Relaxed structures from a DFT study of interstitial Ta in ZnInGaO4 (R3m)

They can include metastable forms and reference structures, such as a clean host or a free molecule. Learned potentials proposed many of the starting structures, and made any amorphous part.

A periodic cell (Ga9In9O36TaZn9, charge +3), relaxed in r2SCAN:
64
Lattice="-4.966 -8.6013 0 4.966 -8.6013 0 -1.6553 -4.7785 8.5883" pbc="T T T"
Zn -4.626 -8.446 0.249
Zn -1.624 -3.251 0.249
Zn 1.303 -8.404 0.261
O -0.026 -15.2 0.53
O 1.558 -12.453 0.529
O 3.249 -9.501 0.523
O -1.664 -6.692 0.491
O -1.705 -12.404 0.569
O -3.226 -9.651 0.615
O -0.108 -9.598 0.583
O 1.629 -6.585 0.583
O 0.118 -3.859 0.613
O -0.017 -17.241 2.37
Ga -0.134 -15.305 2.435
Ga 1.596 -12.304 2.433
O 3.331 -11.433 2.358
O 1.623 -8.588 2.424
Ga -1.581 -6.739 2.4
O -1.713 -14.292 2.483
O 1.638 -14.328 2.496
Ga -1.688 -12.412 2.532
O -0.073 -11.449 2.482
O -1.685 -8.617 2.52
O -0.008 -5.706 2.519
Ga -3.304 -9.58 2.586
Ga -0.052 -9.563 2.563
Ga 3.276 -9.536 2.593
Ga 1.628 -6.648 2.563
Ga 0.015 -3.824 2.586
O -3.322 -11.469 2.736
O -0.216 -15.427 4.346
O 1.665 -12.169 4.341
O -1.507 -6.781 4.365
O -1.686 -18.147 4.475
O -3.318 -15.327 4.473
O -1.586 -12.469 4.538
O -3.352 -9.453 4.539
O 0.024 -9.543 4.474
O -0.119 -3.845 4.538
In 1.624 -14.316 4.58
In -1.703 -14.362 5.521
In -3.324 -11.466 5.505
In -0.004 -11.424 5.521
In -1.624 -8.604 5.489
In 0.011 -5.767 5.491
In -0.064 -17.206 5.553
In 3.278 -11.421 5.559
In 1.637 -8.596 5.573
O -1.652 -16.226 6.617
O -3.348 -13.379 6.57
O -4.981 -10.508 6.582
O -1.678 -10.49 6.57
O 1.633 -10.536 6.619
O -0.047 -7.625 6.593
O 0.001 -13.395 6.856
O -3.312 -7.599 6.862
O -1.699 -4.817 6.862
Ta 1.634 -14.334 7.187
Zn -3.334 -13.404 8.518
Zn -4.973 -10.513 8.518
Zn -1.654 -10.492 8.517
Zn 0.012 -7.658 8.528
Zn -1.751 -16.243 8.57
Zn 1.599 -10.446 8.572

A periodic cell (Ga9In9O36TaZn9, charge +1), relaxed in r2SCAN:
64
Lattice="-4.966 -8.6013 0 4.966 -8.6013 0 -1.6553 -4.7785 8.5883" pbc="T T T"
Zn -1.672 -14.298 0.011
Zn -4.608 -8.401 0.23
Zn 1.344 -8.383 0.247
Zn -1.595 -3.328 0.188
O 1.582 -12.461 0.51
O 3.334 -8.966 0.5
O -1.647 -6.697 0.51
O 0.057 -15.14 0.552
O -1.676 -12.413 0.574
O -3.209 -9.649 0.625
O -0.074 -9.606 0.581
O 1.623 -6.549 0.586
O 0.156 -3.862 0.593
O 3.352 -11.34 2.233
O 0.054 -17.192 2.434
Ga 1.643 -12.279 2.419
O 1.62 -8.572 2.446
Ga -1.569 -6.726 2.427
Ga -0.057 -15.267 2.457
O -1.681 -14.319 2.476
Ga -1.658 -12.431 2.535
O -0.042 -11.462 2.47
Ga 3.315 -9.455 2.52
O -1.64 -8.608 2.52
O -0.001 -5.694 2.519
O 1.692 -14.288 2.558
Ga -3.261 -9.584 2.573
Ga -0.021 -9.578 2.558
Ga 1.636 -6.636 2.564
Ga 0.023 -3.8 2.571
O -3.293 -11.481 2.727
O 1.715 -12.138 4.333
O -1.665 -18.168 4.431
O -0.131 -15.359 4.383
O -1.499 -6.78 4.386
O -3.305 -15.321 4.48
O -1.551 -12.494 4.529
O 0.046 -9.589 4.475
O -3.304 -9.477 4.508
O -0.117 -3.854 4.511
In 1.689 -14.236 4.683
In -0.042 -17.223 5.485
In -3.297 -11.486 5.478
In -1.595 -8.634 5.486
In 0.022 -5.766 5.543
In -1.682 -14.377 5.568
In 0.019 -11.473 5.579
In 3.315 -11.446 5.618
In 1.669 -8.627 5.56
O -1.632 -16.274 6.601
O -3.325 -13.38 6.587
O 1.656 -10.564 6.643
O -4.928 -10.507 6.556
O -1.661 -10.517 6.571
O -0.009 -7.666 6.585
O -3.294 -7.692 6.761
O -0.023 -13.588 6.89
O -1.615 -4.985 6.896
Ta 1.654 -14.485 7.268
Zn -4.907 -16.255 8.518
Zn -1.726 -16.253 8.55
Zn -3.309 -13.401 8.538
Zn -4.917 -10.513 8.479
Zn -1.653 -10.501 8.513

A periodic cell (Ga9In9O36TaZn9, charge +1, atomic moments summing to 1.5 μB), relaxed in r2SCAN:
64
Lattice="-4.966 -8.6013 0 4.966 -8.6013 0 -1.6553 -4.7785 8.5883" pbc="T T T"
Zn 3.275 -5.728 0.012
Zn -1.613 -3.127 0.14
Zn -4.606 -8.408 0.249
Zn 1.303 -8.385 0.266
O 1.61 -12.469 0.526
O -1.665 -6.736 0.513
O 0.059 -15.14 0.556
O -1.687 -12.435 0.562
O -3.229 -9.681 0.621
O -0.088 -9.634 0.596
O 3.306 -8.894 0.55
O 1.588 -6.549 0.595
O 0.082 -3.878 0.593
O 3.346 -11.325 2.281
O 0.065 -17.208 2.437
Ga 1.653 -12.292 2.423
Ga -1.579 -6.754 2.428
Ga -0.07 -15.28 2.454
O -1.699 -14.335 2.466
Ga -1.671 -12.451 2.526
O -0.051 -11.491 2.475
Ga 3.304 -9.439 2.538
O -1.664 -8.639 2.515
O 1.584 -8.583 2.477
O -0.024 -5.703 2.525
O 1.688 -14.309 2.566
Ga -3.276 -9.62 2.576
Ga -0.045 -9.604 2.576
Ga 1.615 -6.644 2.57
Ga -0.011 -3.812 2.559
O -3.313 -11.521 2.69
O 1.705 -12.147 4.329
O -1.665 -18.156 4.449
O -0.177 -15.391 4.364
O -1.491 -6.821 4.375
O -3.317 -15.327 4.485
O -1.573 -12.511 4.525
O 0.01 -9.607 4.493
O -3.318 -9.548 4.503
O -0.121 -3.87 4.512
In 1.67 -14.29 4.69
In -0.023 -17.226 5.518
In -3.311 -11.514 5.494
In -1.638 -8.648 5.522
In 0.004 -5.791 5.543
In -1.69 -14.398 5.572
In 0.009 -11.496 5.57
In 3.302 -11.451 5.595
In 1.649 -8.641 5.558
O -1.652 -16.292 6.611
O -3.34 -13.404 6.59
O -1.672 -10.554 6.581
O 1.646 -10.584 6.641
O -4.951 -10.533 6.566
O -3.316 -7.673 6.635
O -0.018 -7.688 6.598
O -0.069 -13.536 6.892
O -1.598 -4.928 6.894
Ta 1.652 -14.367 7.289
Zn -3.328 -13.443 8.54
Zn -4.906 -10.501 8.491
Zn -1.697 -10.497 8.522
Zn 0.013 -7.697 8.535
Zn -1.718 -16.281 8.563

A periodic cell (Ga9In9O36TaZn9, charge +5), relaxed in r2SCAN:
64
Lattice="-4.966 -8.6013 0 4.966 -8.6013 0 -1.6553 -4.7785 8.5883" pbc="T T T"
O 0.213 -9.682 0.144
Zn -1.333 -3.052 0.243
O 1.652 -12.187 0.334
Zn -0.32 -11.598 0.258
O 3.101 -9.67 0.333
Zn 1.592 -8.255 0.261
O 0.016 -15.3 0.524
O -3.35 -9.539 0.498
O -1.689 -6.665 0.498
O -1.823 -12.548 0.634
O 1.677 -6.48 0.634
O 0.195 -3.934 0.649
O -0.018 -11.418 2.349
O -1.556 -8.657 2.25
O 1.602 -8.607 2.35
Ga -0.001 -15.29 2.449
O 3.329 -11.477 2.382
Ga -3.286 -9.555 2.445
Ga -1.643 -6.711 2.445
O -0.069 -17.249 2.472
O 1.662 -14.251 2.471
Ga 1.646 -12.36 2.525
Ga 3.25 -9.578 2.523
Ga -1.708 -12.415 2.584
O -3.309 -11.438 2.575
Ga 1.622 -6.646 2.585
O -0.025 -5.748 2.576
Ga 0.055 -3.853 2.62
O -1.657 -14.333 2.696
Ga -0.002 -9.555 2.709
O 0.058 -15.324 4.419
O 1.612 -12.311 4.44
O 3.19 -9.574 4.439
O -3.196 -9.506 4.404
O -1.64 -6.814 4.405
O -4.977 -12.416 4.516
O -1.569 -12.331 4.494
O 0.01 -9.562 4.539
O 1.62 -6.81 4.495
In 0.002 -17.322 5.184
In -1.716 -14.299 5.212
In 1.761 -14.279 5.184
In -3.301 -11.457 5.561
In 3.318 -11.47 5.59
In 0.012 -11.438 5.622
In -1.642 -8.61 5.596
In 1.637 -8.625 5.622
In -0.002 -5.745 5.56
O -3.243 -13.417 6.531
O -4.96 -10.425 6.53
O -1.727 -4.825 6.529
O -1.43 -16.185 6.623
O 0.057 -13.602 6.624
O -1.658 -10.507 6.623
O 1.67 -10.52 6.627
O -0.006 -7.644 6.623
O -3.443 -7.566 6.695
Ta 0.014 -15.296 7.594
Zn -3.333 -13.367 8.498
Zn -4.965 -10.499 8.478
Zn -1.668 -4.786 8.477
Zn -3.265 -19.142 8.551
Zn -4.968 -16.21 8.566
Zn -1.69 -10.526 8.566

A periodic cell (Ga9In9O36TaZn9, charge +2, atomic moments summing to 0.7 μB), relaxed in r2SCAN:
64
Lattice="-4.966 -8.6013 0 4.966 -8.6013 0 -1.6553 -4.7785 8.5883" pbc="T T T"
Zn -1.676 -14.293 0.008
Zn -4.616 -8.424 0.244
Zn -1.59 -3.346 0.203
Zn 1.342 -8.391 0.25
O 1.581 -12.46 0.508
O 3.324 -9.101 0.506
O -1.645 -6.69 0.508
O 0.038 -15.166 0.551
O -1.673 -12.414 0.571
O -3.206 -9.648 0.627
O -0.076 -9.602 0.583
O 1.634 -6.564 0.591
O 0.162 -3.866 0.602
O 3.358 -11.357 2.247
O 0.045 -17.209 2.432
Ga 1.638 -12.28 2.413
O 1.631 -8.58 2.446
Ga -1.564 -6.726 2.426
Ga -0.069 -15.278 2.456
O -1.681 -14.31 2.483
O 1.686 -14.292 2.532
Ga -1.658 -12.425 2.533
O -0.044 -11.458 2.47
O -1.643 -8.607 2.524
O 0.006 -5.694 2.524
Ga -3.261 -9.581 2.582
Ga -0.021 -9.573 2.56
Ga 3.313 -9.475 2.555
Ga 1.643 -6.64 2.566
Ga 0.033 -3.805 2.577
O -3.291 -11.476 2.731
O 1.717 -12.131 4.32
O -0.142 -15.374 4.378
O -1.498 -6.777 4.387
O -1.664 -18.166 4.451
O -3.3 -15.326 4.479
O -1.551 -12.486 4.533
O 0.05 -9.577 4.475
O -3.308 -9.471 4.526
O -0.109 -3.848 4.519
In 1.68 -14.242 4.632
In -0.042 -17.218 5.499
In -1.685 -14.374 5.55
In -3.294 -11.48 5.486
In 0.023 -11.454 5.55
In -1.587 -8.627 5.479
In 0.031 -5.769 5.523
In 3.313 -11.437 5.598
In 1.663 -8.621 5.561
O -1.632 -16.264 6.603
O -3.326 -13.377 6.584
O 1.657 -10.566 6.639
O -4.936 -10.509 6.564
O -1.655 -10.511 6.572
O -0.012 -7.655 6.591
O -3.292 -7.668 6.812
O -0.018 -13.529 6.871
O -1.621 -4.932 6.88
Ta 1.656 -14.442 7.227
Zn -4.905 -16.254 8.523
Zn -3.31 -13.399 8.537
Zn -4.934 -10.522 8.49
Zn -1.642 -10.504 8.513
Zn -1.728 -16.246 8.55

A periodic cell (Ga9In9O36TaZn9, charge +4, atomic moments summing to 0.7 μB), relaxed in r2SCAN:
64
Lattice="-4.966 -8.6013 0 4.966 -8.6013 0 -1.6553 -4.7785 8.5883" pbc="T T T"
O 0.216 -9.683 0.148
Zn -0.324 -11.604 0.248
Zn 1.599 -8.251 0.25
Zn -1.325 -3.058 0.235
O 1.655 -12.187 0.331
O 3.104 -9.674 0.33
O 0.018 -15.302 0.522
O -3.349 -9.537 0.496
O -1.69 -6.666 0.496
O -1.827 -12.55 0.637
O 1.678 -6.477 0.637
O 0.204 -3.939 0.649
O -1.556 -8.657 2.248
O -0.021 -11.418 2.344
O 1.601 -8.604 2.343
Ga 0 -15.29 2.448
O 3.332 -11.479 2.376
Ga -3.286 -9.55 2.445
Ga -1.648 -6.713 2.445
O -0.071 -17.25 2.472
O 1.661 -14.249 2.47
Ga 1.646 -12.358 2.523
Ga 3.249 -9.58 2.522
Ga -1.708 -12.413 2.586
O -3.312 -11.433 2.576
Ga 1.621 -6.647 2.586
O -0.029 -5.748 2.576
Ga 0.055 -3.853 2.621
O -1.658 -14.332 2.7
Ga 0 -9.556 2.706
O 0.059 -15.324 4.417
O 1.611 -12.306 4.439
O 3.185 -9.577 4.438
O -3.194 -9.507 4.406
O -1.639 -6.815 4.406
O -4.978 -12.415 4.518
O -1.57 -12.325 4.495
O 0.01 -9.562 4.54
O 1.615 -6.811 4.495
In 0 -17.322 5.179
In -1.717 -14.298 5.209
In 1.759 -14.276 5.18
In -3.303 -11.456 5.564
In 3.318 -11.47 5.595
In 0.011 -11.438 5.629
In -1.642 -8.609 5.6
In 1.636 -8.623 5.63
In -0.004 -5.745 5.562
O -3.243 -13.417 6.533
O -4.96 -10.421 6.531
O -1.729 -4.827 6.53
O -1.429 -16.183 6.625
O 0.056 -13.605 6.626
O -1.66 -10.506 6.627
O 1.672 -10.521 6.632
O -0.008 -7.642 6.626
O -3.443 -7.567 6.696
Ta 0.017 -15.299 7.599
Zn -3.328 -13.37 8.5
Zn -4.965 -10.496 8.478
Zn -1.67 -4.788 8.477
Zn -3.263 -19.142 8.555
Zn -4.965 -16.207 8.568
Zn -1.69 -10.531 8.568

A periodic cell (Ga9In9O36TaZn9, charge +4, atomic moments summing to 0.7 μB), relaxed in r2SCAN:
64
Lattice="-4.966 -8.6013 0 4.966 -8.6013 0 -1.6553 -4.7785 8.5883" pbc="T T T"
Zn -0.025 -11.315 0.044
Zn 4.675 -8.897 0.092
Zn -1.291 -8.831 0.266
O 0.216 -15.439 0.377
O -3.265 -9.295 0.4
O -1.792 -6.828 0.432
O -1.619 -12.396 0.522
O 1.617 -12.366 0.607
O 1.555 -6.718 0.566
O 0.001 -3.816 0.551
O 3.154 -9.736 0.657
O 0.28 -9.587 0.73
O -1.596 -14.384 2.295
O -0.008 -17.224 2.377
O -3.28 -11.396 2.428
O 1.642 -14.381 2.48
Ga -1.618 -12.443 2.502
O -1.599 -8.611 2.45
Ga 1.662 -6.694 2.54
O -0.057 -5.769 2.476
Ga 0.004 -3.826 2.491
Ga 0.019 -15.323 2.572
Ga 1.628 -12.473 2.55
O 0.004 -11.475 2.575
Ga 3.288 -9.587 2.604
Ga -3.29 -9.504 2.562
Ga -1.696 -6.698 2.606
O 3.292 -11.512 2.695
Ga 0.09 -9.578 2.701
O 1.7 -8.572 2.68
O -1.565 -18.117 4.537
O -0.014 -15.301 4.469
O -3.236 -15.218 4.503
O -1.623 -12.524 4.45
O 1.61 -12.52 4.518
O -4.873 -12.441 4.455
O -3.307 -9.486 4.483
O -1.687 -6.698 4.534
O 0.011 -9.565 4.596
In 3.271 -11.488 5.266
In -3.193 -11.433 5.29
In 0.018 -5.786 5.419
In 0.038 -17.146 5.536
In -1.615 -14.352 5.582
In 1.631 -14.372 5.557
In 0.018 -11.482 5.62
In 1.686 -8.589 5.601
In -1.622 -8.599 5.673
O 0.009 -13.404 6.632
O -1.708 -10.562 6.609
O 1.772 -10.538 6.644
O -3.31 -7.639 6.631
O 0.039 -7.583 6.635
O -1.613 -16.261 6.672
O -4.979 -10.687 6.709
O -1.383 -4.63 6.749
O -3.467 -13.216 6.783
Ta -4.853 -12.256 7.873
Zn -1.02 -18.419 8.264
Zn -4.957 -16.231 8.584
Zn 0.086 -13.341 8.564
Zn -1.718 -10.509 8.574
Zn 1.428 -10.479 8.576
Zn -3.347 -7.77 8.564

A periodic cell (Ga9In9O36TaZn9, charge +3), relaxed in r2SCAN:
64
Lattice="-4.966 -8.6013 0 4.966 -8.6013 0 -1.6553 -4.7785 8.5883" pbc="T T T"
Zn -0.06 -17.114 0.045
Zn 3.235 -11.402 0.045
Zn 1.66 -8.567 0.104
Zn -1.729 -8.868 0.245
Zn 0.228 -5.477 0.241
O -0.006 -15.189 0.534
O 1.597 -12.413 0.534
O 3.283 -9.502 0.543
O -1.662 -12.384 0.606
O -3.431 -9.591 0.605
O 0.029 -9.639 0.604
O 1.77 -6.618 0.602
O 0.002 -3.643 0.605
O 1.791 -14.375 2.292
O -1.667 -8.476 2.343
O -0.082 -5.726 2.341
O -0.044 -17.12 2.469
Ga 0.05 -15.229 2.472
Ga -1.652 -12.387 2.526
Ga 1.66 -12.44 2.472
O 3.25 -11.411 2.467
Ga 0.002 -9.518 2.524
Ga 3.28 -9.499 2.517
Ga -3.365 -9.447 2.518
O 1.629 -8.548 2.474
Ga 1.653 -6.654 2.522
Ga -0.09 -3.771 2.517
O -1.632 -14.291 2.71
O 0.006 -11.456 2.711
O -3.338 -11.414 2.731
Ga -1.636 -6.662 2.803
O -1.671 -18.108 4.438
O 0.165 -15.234 4.44
O 1.723 -12.538 4.441
O -0.09 -9.394 4.432
O -3.281 -9.296 4.425
O 1.499 -6.636 4.43
O -0.178 -3.919 4.425
O -1.634 -12.399 4.601
O -1.671 -6.642 4.629
In -3.562 -11.281 5.045
In -1.645 -14.452 5.182
In 0.141 -11.362 5.185
In 1.632 -8.551 5.519
In -0.031 -17.127 5.572
In 3.26 -11.416 5.571
In 1.63 -14.282 5.709
In -1.674 -8.531 5.681
In -0.036 -5.697 5.682
O -1.687 -16.161 6.52
O 1.598 -10.47 6.522
O -5.054 -10.423 6.543
O 0.017 -7.616 6.642
O -0.312 -13.158 6.675
O -3.357 -7.595 6.678
O -1.685 -4.703 6.677
O -3.226 -13.666 6.756
O -1.337 -10.384 6.756
Ta -2.078 -12.142 7.055
Zn -3.276 -19.049 8.471
Zn -1.663 -16.255 8.47
Zn -4.953 -10.483 8.505
Zn -4.941 -16.223 8.564
O -3.097 -11.556 8.566

A periodic cell (Ga9In9O36TaZn9, charge +4, atomic moments summing to 0.8 μB), relaxed in r2SCAN:
64
Lattice="-4.966 -8.6013 0 4.966 -8.6013 0 -1.6553 -4.7785 8.5883" pbc="T T T"
Zn -0.057 -17.11 0.038
Zn 3.235 -11.405 0.037
O -1.383 -6.809 0.004
Zn -1.77 -8.854 0.247
Zn 1.717 -8.602 0.166
Zn 0.194 -5.45 0.246
O -0.02 -15.187 0.531
O 1.588 -12.401 0.53
O -1.664 -12.385 0.561
O -3.447 -9.597 0.613
O 0.009 -9.599 0.57
O 3.325 -9.526 0.577
O 1.725 -6.624 0.569
O -0.003 -3.626 0.612
O 1.783 -14.369 2.27
O -1.677 -8.476 2.349
O -0.085 -5.717 2.349
O -0.039 -17.109 2.502
Ga 0.042 -15.219 2.47
Ga -1.673 -12.377 2.463
Ga 1.649 -12.437 2.47
O 3.244 -11.421 2.502
Ga -0.01 -9.501 2.513
Ga 3.3 -9.51 2.549
Ga -3.369 -9.443 2.526
O 1.642 -8.555 2.459
Ga 1.634 -6.652 2.512
Ga -0.094 -3.77 2.524
O -1.654 -14.261 2.713
O -0.032 -11.451 2.712
O -3.329 -11.419 2.73
Ga -1.645 -6.656 2.787
O 0.153 -15.214 4.44
O 1.7 -12.536 4.44
O -0.081 -9.379 4.423
O -3.265 -9.322 4.442
O 1.493 -6.651 4.423
O -0.147 -3.923 4.441
O -1.65 -18.12 4.47
O -1.683 -6.636 4.612
O -1.7 -12.36 4.717
In -3.551 -11.29 5.027
In -1.665 -14.463 5.157
In 0.14 -11.34 5.157
In 1.637 -8.552 5.526
In -0.016 -17.132 5.577
In 3.278 -11.43 5.574
In 1.632 -14.282 5.704
In -1.667 -8.514 5.666
In -0.048 -5.709 5.666
O -1.676 -16.158 6.511
O -4.945 -10.486 6.533
O 1.604 -10.481 6.51
O 0.017 -7.617 6.635
O -3.239 -13.593 6.715
O -0.264 -13.187 6.724
O -1.398 -10.409 6.716
O -3.355 -7.596 6.672
O -1.685 -4.704 6.672
Ta -1.972 -12.202 7.107
Zn -1.662 -16.236 8.458
Zn -4.952 -10.483 8.517
Zn 1.671 -10.463 8.457
Zn -4.951 -16.218 8.551

A periodic cell (Ga9In9O36TaZn9, charge +5), relaxed in r2SCAN:
64
Lattice="-4.966 -8.6013 0 4.966 -8.6013 0 -1.6553 -4.7785 8.5883" pbc="T T T"
Zn -4.599 -8.658 0.129
Zn 1.35 -8.707 0.132
Zn -1.655 -13.983 0.255
O -0.062 -15.29 0.441
O 3.35 -9.449 0.394
O 1.759 -6.696 0.372
O 1.697 -12.395 0.488
O -1.707 -6.649 0.487
O -0.054 -3.759 0.498
O -1.642 -12.182 0.607
O -3.141 -9.637 0.625
O -0.159 -9.644 0.611
O 1.655 -8.582 2.35
O 0.024 -17.184 2.414
O -1.662 -14.279 2.376
Ga 1.65 -12.413 2.405
Ga 3.326 -9.484 2.383
O 0.044 -5.731 2.355
Ga 0.023 -3.831 2.401
Ga -0.019 -15.269 2.499
O 1.627 -14.311 2.529
Ga -1.646 -6.665 2.459
Ga 1.67 -6.672 2.525
Ga -1.669 -12.348 2.569
O -3.347 -11.473 2.591
Ga -3.275 -9.567 2.587
Ga -0.032 -9.538 2.56
O -1.66 -8.559 2.591
O 0.034 -11.464 2.664
O 3.326 -11.407 2.691
O -1.682 -18.166 4.409
O -3.3 -15.286 4.437
O -0.082 -15.28 4.421
O -1.582 -6.612 4.429
O -0.09 -3.828 4.441
O -1.689 -12.462 4.484
O 1.775 -12.369 4.458
O -3.361 -9.56 4.515
O 0.068 -9.476 4.48
Ta 3.379 -11.391 5.099
In 1.648 -14.389 5.288
In -0.064 -11.408 5.327
In 0.007 -17.156 5.543
In -1.681 -14.331 5.539
In -1.652 -8.563 5.501
In 0.025 -5.748 5.548
In -3.293 -11.449 5.572
In 1.642 -8.537 5.584
O -5.203 -10.611 6.438
O 1.835 -10.625 6.46
O -3.31 -7.571 6.502
O -1.672 -4.535 6.525
O -1.645 -16.25 6.567
O -3.34 -13.349 6.576
O 0.099 -13.314 6.583
O -1.626 -10.485 6.553
O -0.017 -7.62 6.6
In 1.677 -12.373 7.643
Zn -0.019 -19.092 8.442
Zn -3.298 -7.589 8.424
Zn -1.618 -16.238 8.511
Zn -3.309 -13.327 8.539
Zn -1.678 -10.473 8.516
Zn -0.042 -7.632 8.537

A periodic cell (Ga9In9O36TaZn9, charge +4, atomic moments summing to 0.7 μB), relaxed in r2SCAN:
64
Lattice="-4.966 -8.6013 0 4.966 -8.6013 0 -1.6553 -4.7785 8.5883" pbc="T T T"
Zn 3.026 -11.767 0.026
Zn 1.304 -8.498 0.044
Zn -1.641 -14.161 0.1
Zn -2.955 -11.712 0.224
O 3.556 -9.661 0.398
O 0.053 -3.525 0.408
O -0.117 -15.398 0.511
O -3.408 -9.67 0.473
O -1.674 -6.659 0.525
O 1.676 -6.615 0.517
O 1.513 -12.618 0.63
O -0.129 -9.609 0.573
O -1.362 -12.416 0.726
O 1.702 -8.628 2.271
O 3.302 -11.479 2.369
O 0.025 -5.646 2.409
Ga -0.035 -15.375 2.474
O -1.633 -14.335 2.534
O -3.228 -11.478 2.453
Ga 3.328 -9.574 2.533
O -1.692 -8.618 2.457
Ga -1.651 -6.683 2.468
Ga 1.689 -6.683 2.497
Ga 0.031 -3.75 2.536
O 0.013 -17.271 2.569
O 1.613 -14.399 2.644
Ga 1.643 -12.462 2.57
Ga -3.31 -9.57 2.624
Ga 0.006 -9.552 2.557
Ga -1.55 -12.437 2.699
O 0.062 -11.432 2.708
O -1.703 -18.153 4.447
O -3.261 -15.374 4.441
O -1.544 -6.699 4.429
O -0.048 -15.347 4.507
O 1.769 -12.402 4.511
O -4.922 -12.345 4.465
O 0.082 -9.456 4.516
O -1.606 -12.449 4.609
O -3.285 -9.556 4.551
In 1.648 -14.373 5.23
In 0.131 -5.69 5.294
In -0.021 -17.238 5.482
In 0.057 -11.426 5.549
In 3.379 -11.402 5.482
In -1.612 -8.615 5.492
In -1.621 -14.348 5.613
In 1.7 -8.599 5.607
In -3.253 -11.454 5.687
O -1.615 -16.257 6.614
O -3.323 -13.418 6.613
O -4.961 -10.486 6.607
O -1.584 -10.449 6.639
O 0.302 -13.299 6.749
O 1.729 -10.561 6.688
O -1.616 -4.925 6.678
O -3.005 -7.438 6.752
O -0.144 -7.437 6.799
Zn 1.97 -12.601 7.922
Ta -1.539 -6.389 7.939
Zn -0.119 -19.285 8.544
Zn -1.546 -16.209 8.543
Zn -3.381 -13.355 8.583
Zn -1.667 -10.447 8.586
